Monoclinic In4AsPSb2 from first principles

This crystal was built from In2AsSb (Pmn21; itself made from InSb by substitution) by replacing 50% of the As by P in an ordered pattern.

Method
VASP relaxed the cell in PBE, with PBE PAW potentials (P, As, In_d, Sb), a 450 eV cutoff, Gaussian smearing of 0.02 eV. A copy was also relaxed with the machine-learned potential PET-OMat-S+D3(BJ).

Computing times, on virtual CPUs of a shared server
Method | k-points | One run
PBE (VASP) | 5×3×4 | not given
MS2 (GPAW) | 5×3×4 | 3 min on 4 CPUs
PET-OMat-S+D3(BJ) | n/a | under 1 s on 1 CPU
One run is the wall time to compute the 8-atom cell from scratch, at fixed geometry with those k-points, plus any analysis of its bands, orbitals and charges, which differs between methods.

The formation energy's elemental references include orthorhombic P.

Structure
data_In4AsPSb2
_symmetry_space_group_name_H-M 'Pm'
_symmetry_Int_Tables_number 6
_cell_length_a 6.32
_cell_length_b 4.496
_cell_length_c 9.019
_cell_angle_alpha 90
_cell_angle_beta 90.03
_cell_angle_gamma 90
loop_
_atom_site_label
_atom_site_fract_x
_atom_site_fract_y
_atom_site_fract_z
P1 0.25 0.5 0.8839
As1 0.7504 0 0.1123
In1 0.9793 0 0.3613
In2 0.479 0.5 0.6455
In3 0.027 0 0.8856
In4 0.5109 0.5 0.1078
Sb1 0.252 0.5 0.3699
Sb2 0.7513 0 0.6338

Stability
At 0 K, PBE finds no imaginary vibration at the zone centre.

Properties
Property | PBE | PET-OMat-S+D3(BJ)
Formation energy (eV/atom) | −0.153 | −0.085
Volume per atom (Å³) | 32.03 | 30.80
Bulk modulus (GPa) | 44 | 48

It has no band gap in PBE.